Relaxed structures: Pt3Al

The amount of Pd in Pt3Al was varied, by putting it in place of one Al atom in cells of 32 and 16 atoms. In each cell the atoms and the lattice relaxed.

Pt3Al (I4/mcm), relaxed in GAM (VASP):
{"group": "I4/mcm", "cell": {"a": 5.497, "c": 8.029}, "sites": [["Al", "4b", 0, 0.5, 0.25], ["Pt", "4a", 0, 0, 0.25], ["Pt", "8h", 0.2146, 0.2854, 0.5]]}

Pd substituting for Al in Pt3Al (I4/mcm), 12.5% Pd, relaxed in r2SCAN (our DFT code):
{"group": "I-4m2", "cell": {"a": 7.792, "c": 15.583}, "sites": [["Al", "2a", 0, 0, 0], ["Al", "2c", 0, 0.5, 0.25], ["Al", "2d", 0, 0.5, 0.75], ["Al", "4e", 0, 0, 0.2524], ["Al", "4f", 0, 0.5, 0.5], ["Pd", "2b", 0, 0, 0.5], ["Pt", "8g", 0.2467, 0.2467, 0], ["Pt", "8h", 0.2498, 0.2502, 0.25], ["Pt", "8i", 0, 0.2477, 0.1257], ["Pt", "8i", 0, 0.2491, 0.8742], ["Pt", "8i", 0, 0.2533, 0.6263], ["Pt", "8i", 0, 0.2544, 0.3738]]}

Pd substituting for Al in Pt3Al (I4/mcm), 12.5% Pd, relaxed in PBEsol (our DFT code):
{"group": "I-4m2", "cell": {"a": 7.757, "c": 15.519}, "sites": [["Al", "2a", 0, 0, 0], ["Al", "2c", 0, 0.5, 0.25], ["Al", "2d", 0, 0.5, 0.75], ["Al", "4e", 0, 0, 0.2517], ["Al", "4f", 0, 0.5, 0], ["Pd", "2b", 0, 0, 0.5], ["Pt", "8g", 0.2475, 0.2475, 0], ["Pt", "8h", 0.2499, 0.2501, 0.75], ["Pt", "8i", 0, 0.2488, 0.1256], ["Pt", "8i", 0, 0.2488, 0.8745], ["Pt", "8i", 0, 0.253, 0.626], ["Pt", "8i", 0, 0.253, 0.374]]}

Pd substituting for Al in Pt3Al (I4/mcm), 12.5% Pd, relaxed in GAM (VASP):
{"group": "I-4m2", "cell": {"a": 7.876, "c": 15.723}, "sites": [["Al", "2a", 0, 0, 0], ["Al", "2c", 0, 0.5, 0.25], ["Al", "2d", 0, 0.5, 0.75], ["Al", "4e", 0, 0, 0.2521], ["Al", "4f", 0, 0.5, 0.5001], ["Pd", "2b", 0, 0, 0.5], ["Pt", "8g", 0.2458, 0.2458, 0], ["Pt", "8h", 0.2499, 0.2501, 0.25], ["Pt", "8i", 0, 0.2485, 0.126], ["Pt", "8i", 0, 0.2485, 0.8739], ["Pt", "8i", 0, 0.2539, 0.6262], ["Pt", "8i", 0, 0.254, 0.3739]]}

Pd substituting for Al in Pt3Al (I4/mcm), 12.5% Pd, relaxed in r2SCAN+SOC (our DFT code):
{"group": "I4/mmm", "cell": {"a": 7.79, "c": 15.567}, "sites": [["Al", "2b", 0, 0, 0.5], ["Al", "4c", 0, 0.5, 0], ["Al", "4d", 0, 0.5, 0.25], ["Al", "4e", 0, 0, 0.2476], ["Pd", "2a", 0, 0, 0], ["Pt", "8f", 0.25, 0.25, 0.25], ["Pt", "8h", 0.247, 0.247, 0.5], ["Pt", "16n", 0, 0.2483, 0.3743], ["Pt", "16n", 0, 0.2537, 0.1261]]}

Pd substituting for Al in Pt3Al (I4/mcm), 12.5% Pd, relaxed in HSE06 (our DFT code):
{"group": "I-4m2", "cell": {"a": 7.772, "c": 15.536}, "sites": [["Al", "2a", 0, 0, 0], ["Al", "2c", 0, 0.5, 0.25], ["Al", "2d", 0, 0.5, 0.75], ["Al", "4e", 0, 0, 0.2528], ["Al", "4f", 0, 0.5, 0.5], ["Pd", "2b", 0, 0, 0.5], ["Pt", "8g", 0.2467, 0.2467, 0], ["Pt", "8h", 0.25, 0.25, 0.25], ["Pt", "8i", 0, 0.248, 0.8743], ["Pt", "8i", 0, 0.2482, 0.1257], ["Pt", "8i", 0, 0.2543, 0.3735], ["Pt", "8i", 0, 0.2545, 0.6265]]}

Pd substituting for Al in Pt3Al (I4/mcm), 12.5% Pd, relaxed in HSE12s (our DFT code):
{"group": "I-4m2", "cell": {"a": 7.762, "c": 15.496}, "sites": [["Al", "2a", 0, 0, 0], ["Al", "2c", 0, 0.5, 0.25], ["Al", "2d", 0, 0.5, 0.75], ["Al", "4e", 0, 0, 0.2532], ["Al", "4f", 0, 0.5, 0.5], ["Pd", "2b", 0, 0, 0.5], ["Pt", "8g", 0.2464, 0.2464, 0], ["Pt", "8h", 0.25, 0.25, 0.75], ["Pt", "8i", 0, 0.2479, 0.8742], ["Pt", "8i", 0, 0.2481, 0.1258], ["Pt", "8i", 0, 0.2547, 0.3734], ["Pt", "8i", 0, 0.2548, 0.6266]]}

Pd substituting for Al in Pt3Al (I4/mcm), 25% Pd, relaxed in r2SCAN (our DFT code):
{"group": "P4/mmm", "cell": {"a": 5.51, "c": 7.823}, "sites": [["Al", "1a", 0, 0, 0], ["Al", "1b", 0, 0, 0.5], ["Al", "1d", 0.5, 0.5, 0.5], ["Pd", "1c", 0.5, 0.5, 0], ["Pt", "2e", 0, 0.5, 0.5], ["Pt", "2f", 0, 0.5, 0], ["Pt", "8r", 0.2483, 0.2483, 0.254]]}

Pd substituting for Al in Pt3Al (I4/mcm), 25% Pd, relaxed in PBEsol (our DFT code):
{"group": "P4/mmm", "cell": {"a": 5.484, "c": 7.789}, "sites": [["Al", "1a", 0, 0, 0], ["Al", "1b", 0, 0, 0.5], ["Al", "1d", 0.5, 0.5, 0.5], ["Pd", "1c", 0.5, 0.5, 0], ["Pt", "2e", 0, 0.5, 0.5], ["Pt", "2f", 0, 0.5, 0], ["Pt", "8r", 0.2487, 0.2487, 0.2533]]}

Pd substituting for Al in Pt3Al (I4/mcm), 25% Pd, relaxed in GAM (VASP):
{"group": "P4/mmm", "cell": {"a": 5.575, "c": 7.894}, "sites": [["Al", "1a", 0, 0, 0], ["Al", "1b", 0, 0, 0.5], ["Al", "1d", 0.5, 0.5, 0.5], ["Pd", "1c", 0.5, 0.5, 0], ["Pt", "2e", 0, 0.5, 0.5], ["Pt", "2f", 0, 0.5, 0], ["Pt", "8r", 0.2481, 0.2481, 0.2541]]}

Pd substituting for Al in Pt3Al (I4/mcm), 25% Pd, relaxed in r2SCAN+SOC (our DFT code):
{"group": "P4/mmm", "cell": {"a": 5.51, "c": 7.816}, "sites": [["Al", "1a", 0, 0, 0], ["Al", "1b", 0, 0, 0.5], ["Al", "1d", 0.5, 0.5, 0.5], ["Pd", "1c", 0.5, 0.5, 0], ["Pt", "2e", 0, 0.5, 0.5], ["Pt", "2f", 0, 0.5, 0], ["Pt", "8r", 0.2484, 0.2484, 0.2537]]}

Pd substituting for Al in Pt3Al (I4/mcm), 25% Pd, relaxed in HSE06 (our DFT code):
{"group": "P4/mmm", "cell": {"a": 5.489, "c": 7.819}, "sites": [["Al", "1a", 0, 0, 0], ["Al", "1b", 0, 0, 0.5], ["Al", "1d", 0.5, 0.5, 0.5], ["Pd", "1c", 0.5, 0.5, 0], ["Pt", "2e", 0, 0.5, 0.5], ["Pt", "2f", 0, 0.5, 0], ["Pt", "8r", 0.248, 0.248, 0.2548]]}

Pd substituting for Al in Pt3Al (I4/mcm), 25% Pd, relaxed in HSE12s (our DFT code):
{"group": "P4/mmm", "cell": {"a": 5.477, "c": 7.809}, "sites": [["Al", "1a", 0, 0, 0], ["Al", "1b", 0, 0, 0.5], ["Al", "1d", 0.5, 0.5, 0.5], ["Pd", "1c", 0.5, 0.5, 0], ["Pt", "2e", 0, 0.5, 0.5], ["Pt", "2f", 0, 0.5, 0], ["Pt", "8r", 0.2478, 0.2478, 0.255]]}
